Relaxed structures: MgZn4S3Se2

In MgZn4S3Se2, a fraction x of the Zn atoms was replaced by Hg. Every composition used one cell of 20 atoms with 8 of these sites, and the atoms and the lattice relaxed.

MgZn4S3Se2 (I-4m2), relaxed in HSE06 (VASP):
{"group": "I-4m2", "cell": {"a": 3.935, "c": 28.037}, "sites": [["Mg", "2a", 0, 0, 0], ["S", "2c", 0, 0.5, 0.25], ["S", "4f", 0, 0.5, 0.6562], ["Se", "4f", 0, 0.5, 0.0571], ["Zn", "4e", 0, 0, 0.2032], ["Zn", "4e", 0, 0, 0.3907]]}

Mg2Zn5Hg3S6Se4 (C2), relaxed in r2SCAN (VASP):
{"group": "C2", "cell": {"a": 5.712, "b": 28.338, "c": 5.738, "beta": 90.03}, "sites": [["Hg", "2a", 0, 0.3952, 0], ["Hg", "2a", 0, 0.794, 0], ["Hg", "2b", 0, 0.1078, 0.5], ["Mg", "2a", 0, 0.0016, 0], ["Mg", "2b", 0, 0.5004, 0.5], ["S", "4c", 0.2308, 0.2455, 0.7338], ["S", "4c", 0.2344, 0.6589, 0.7647], ["S", "4c", 0.2475, 0.3435, 0.2786], ["Se", "4c", 0.2268, 0.9469, 0.2686], ["Se", "4c", 0.2292, 0.5551, 0.2315], ["Zn", "2a", 0, 0.2019, 0], ["Zn", "2a", 0, 0.6113, 0], ["Zn", "2b", 0, 0.2951, 0.5], ["Zn", "2b", 0, 0.7026, 0.5], ["Zn", "2b", 0, 0.8902, 0.5]]}

MgZn2Hg2S3Se2 (C2), relaxed in r2SCAN (VASP):
{"group": "C2", "cell": {"a": 5.776, "b": 28.747, "c": 5.751, "beta": 90.31}, "sites": [["Hg", "2a", 0, 0.605, 0], ["Hg", "2a", 0, 0.7961, 0], ["Hg", "2b", 0, 0.1145, 0.5], ["Hg", "2b", 0, 0.894, 0.5], ["Mg", "2a", 0, 0.9984, 0], ["Mg", "2b", 0, 0.4969, 0.5], ["S", "4c", 0.2203, 0.3434, 0.253], ["S", "4c", 0.2354, 0.2478, 0.7323], ["S", "4c", 0.2421, 0.6633, 0.7592], ["Se", "4c", 0.2327, 0.4444, 0.7725], ["Se", "4c", 0.2413, 0.0503, 0.7384], ["Zn", "2a", 0, 0.2061, 0], ["Zn", "2a", 0, 0.3893, 0], ["Zn", "2b", 0, 0.2959, 0.5], ["Zn", "2b", 0, 0.7055, 0.5]]}

Mg2ZnHg7S6Se4 (C2), relaxed in PBEsol (VASP):
{"group": "C2", "cell": {"a": 5.909, "b": 29.283, "c": 5.908, "beta": 90.0}, "sites": [["Hg", "2a", 0, 0.3934, 0], ["Hg", "2a", 0, 0.6067, 0], ["Hg", "2a", 0, 0.7954, 0], ["Hg", "2b", 0, 0.1073, 0.5], ["Hg", "2b", 0, 0.2952, 0.5], ["Hg", "2b", 0, 0.7012, 0.5], ["Hg", "2b", 0, 0.8973, 0.5], ["Mg", "2a", 0, 0.0018, 0], ["Mg", "2b", 0, 0.5005, 0.5], ["S", "4c", 0.2342, 0.2454, 0.7659], ["S", "4c", 0.2348, 0.157, 0.2341], ["S", "4c", 0.2466, 0.8454, 0.7463], ["Se", "4c", 0.2476, 0.4507, 0.7546], ["Se", "4c", 0.2487, 0.5516, 0.2526], ["Zn", "2a", 0, 0.2011, 0]]}

Mg2ZnHg7S6Se4 (C2), relaxed in r2SCAN (VASP):
{"group": "C2", "cell": {"a": 5.947, "b": 29.455, "c": 5.946, "beta": 90.01}, "sites": [["Hg", "2a", 0, 0.3932, 0], ["Hg", "2a", 0, 0.6059, 0], ["Hg", "2a", 0, 0.7953, 0], ["Hg", "2b", 0, 0.1071, 0.5], ["Hg", "2b", 0, 0.2954, 0.5], ["Hg", "2b", 0, 0.7009, 0.5], ["Hg", "2b", 0, 0.8987, 0.5], ["Mg", "2a", 0, 0.0017, 0], ["Mg", "2b", 0, 0.5007, 0.5], ["S", "4c", 0.2334, 0.2452, 0.7664], ["S", "4c", 0.2344, 0.1568, 0.2328], ["S", "4c", 0.2453, 0.8457, 0.7453], ["Se", "4c", 0.2462, 0.4516, 0.7556], ["Se", "4c", 0.2495, 0.5508, 0.253], ["Zn", "2a", 0, 0.2011, 0]]}

MgHg4S3Se2 (F222), relaxed in HSE06 (VASP):
{"group": "F222", "cell": {"a": 5.99, "b": 5.991, "c": 29.84}, "sites": [["Hg", "8g", 0, 0, 0.201], ["Hg", "8g", 0, 0, 0.3972], ["Mg", "4a", 0, 0, 0], ["S", "4d", 0.25, 0.25, 0.75], ["S", "8h", 0.25, 0.25, 0.152], ["Se", "8h", 0.25, 0.25, 0.5487]]}

MgHg4S3Se2 (F222), relaxed in PBEsol (VASP):
{"group": "F222", "cell": {"a": 5.969, "b": 5.97, "c": 29.533}, "sites": [["Hg", "8g", 0, 0, 0.2012], ["Hg", "8g", 0, 0, 0.3965], ["Mg", "4a", 0, 0, 0], ["S", "4d", 0.25, 0.25, 0.75], ["S", "8h", 0.25, 0.25, 0.1524], ["Se", "8h", 0.25, 0.25, 0.5493]]}

MgHg4S3Se2 (started in F222), relaxed in r2SCAN (VASP):
{"group": "I-4m2", "cell": {"a": 4.25, "c": 29.709}, "sites": [["Hg", "4e", 0, 0, 0.201], ["Hg", "4e", 0, 0, 0.3972], ["Mg", "2a", 0, 0, 0], ["S", "2c", 0, 0.5, 0.25], ["S", "4f", 0, 0.5, 0.6519], ["Se", "4f", 0, 0.5, 0.0484]]}
